Relaxed structures: MgZnO2

The Mg and Zn atoms of MgZnO2 were arranged in different patterns on the sites that they share. All patterns used one cell of 12 atoms with 6 of these sites, and the atoms and the lattice relaxed.

MgZnO2 (P3m1), P3m1 order with 17% unlike pairs, relaxed in LDA (VASP):
{"group": "P3m1", "cell": {"a": 3.227, "c": 15.259}, "sites": [["Mg", "1a", 0, 0, 0.1689], ["Mg", "1a", 0, 0, 0.5017], ["Mg", "1b", "1/3", "2/3", 0.3354], ["O", "1a", 0, 0, 0.0399], ["O", "1a", 0, 0, 0.3732], ["O", "1a", 0, 0, 0.7044], ["O", "1b", "1/3", "2/3", 0.207], ["O", "1b", "1/3", "2/3", 0.5373], ["O", "1b", "1/3", "2/3", 0.8717], ["Zn", "1a", 0, 0, 0.8335], ["Zn", "1b", "1/3", "2/3", 0.0007], ["Zn", "1b", "1/3", "2/3", 0.6658]]}

MgZnO2 (P3m1), P3m1 order with 50% unlike pairs, relaxed in LDA (VASP):
{"group": "P3m1", "cell": {"a": 3.232, "c": 5.068}, "sites": [["Mg", "1a", 0, 0, 0.5032], ["O", "1a", 0, 0, 0.1149], ["O", "1c", "2/3", "1/3", 0.6107], ["Zn", "1c", "2/3", "1/3", 0.997]]}

MgZnO2 (P3m1), P3m1 order with 33% unlike pairs, relaxed in LDA (VASP):
{"group": "P3m1", "cell": {"a": 3.229, "c": 15.235}, "sites": [["Mg", "1a", 0, 0, 0.168], ["Mg", "1a", 0, 0, 0.5005], ["Mg", "1b", "1/3", "2/3", 0.0011], ["O", "1a", 0, 0, 0.0392], ["O", "1a", 0, 0, 0.3714], ["O", "1a", 0, 0, 0.7037], ["O", "1b", "1/3", "2/3", 0.2035], ["O", "1b", "1/3", "2/3", 0.5365], ["O", "1b", "1/3", "2/3", 0.872], ["Zn", "1a", 0, 0, 0.8328], ["Zn", "1b", "1/3", "2/3", 0.332], ["Zn", "1b", "1/3", "2/3", 0.6652]]}
